Relaxed structures: K2YCuI6

In K2YCuI6, every Y atom was replaced by Sc or Lu. Each began in the structure of K2YCuI6, and the atoms and the lattice relaxed within its symmetry.

K2YCuI6 (Fm-3m), unstable to distortion according to a learned potential, relaxed in PBEsol (VASP):
{"group": "Fm-3m", "cell": {"a": 11.536}, "sites": [["Cu", "4a", 0, 0, 0], ["I", "24e", 0, 0, 0.242], ["K", "8c", 0.25, 0.25, 0.25], ["Y", "4b", 0, 0, 0.5]]}

K2ScCuI6 (Fm-3m), held on the lattice of K2YCuI6, relaxed in PBEsol (VASP):
{"group": "Fm-3m", "cell": {"a": 11.536}, "sites": [["Cu", "4a", 0, 0, 0], ["I", "24e", 0, 0, 0.2482], ["K", "8c", 0.25, 0.25, 0.25], ["Sc", "4b", 0, 0, 0.5]]}
